Crystal record: Cs4BiNbCl12 (R-3m)

Cs4BiNbCl12 was derived from Cs4BiNbI12 (R-3m; itself made from Cs2SnI6 by substitution) by replacing I by Cl.

Method
Our DFT code relaxed the cell in PBE, with our DFT code's soft PAW datasets, plane waves to 420 eV, Gaussian smearing of 0.02 eV. That geometry also served for the hybrid HSE06@PBE (GPAW). A copy was also relaxed with the machine-learned potential PET-OMat-S and r2SCAN (our DFT code).

Computing times, on virtual CPUs of a shared Intel Xeon (Granite Rapids) server
Method | k-points | One run
PBE (our DFT code) | 3×3×3 | 1.8 min on 1 CPU
r2SCAN (our DFT code) | 3×3×3 | 45 s on 1 CPU
HSE06@PBE (GPAW) | 2×2×2 | not given
PET-OMat-S | n/a | under 1 s on 1 CPU
One run is the wall time to compute the 18-atom cell from scratch, at fixed geometry with those k-points, plus any analysis of its bands, orbitals and charges, which differs between methods.

Spin-orbit coupling is left out of the properties listed below, though the crystal holds Bi. In PBE, the valence edge lies off the points of symmetry and was only roughly located, which at times puts the hole mass 10% or more off.

Structure
Trigonal, R-3m (No. 166, hexagonal axes), with a = 7.766 Å, c = 38.548 Å
Nb 3a (0, 0, 0)
Cl 18h (0.2894, 0.1447, 0.0355), 18h (0.0067, 0.5033, 0.1244)
Cs 6c (0, 0, 0.3882), 6c (0, 0, 0.1374)
Bi 3b (0, 0, 1/2)

Nb has 6 Cl at 2.38 Å.

Properties
Property | PBE | HSE06@PBE | PET-OMat-S | r2SCAN
Band gap (eV) | 0.62 | 1.88 | n/a | 0.52
Formation energy (eV/atom) | −1.639 | n/a | −1.767 | −1.851
Volume per atom (Å³) | 37.29 | n/a | 37.20 | 33.27
Bulk modulus (GPa) | n/a | n/a | 5 | n/a
Harmonic-mean hole mass (m_e) | 3.35 | n/a | n/a | 2.89
Highest TO phonon at Γ (cm⁻¹) | 345 | n/a | 343 | n/a

In PBE the gap is nearly direct; the valence edge is mainly Cl p; the conduction edge is mainly Nb d and Cl p.

Stability
At 0 K, PBE finds it unstable, with imaginary vibration at the zone centre (down to 30i cm⁻¹).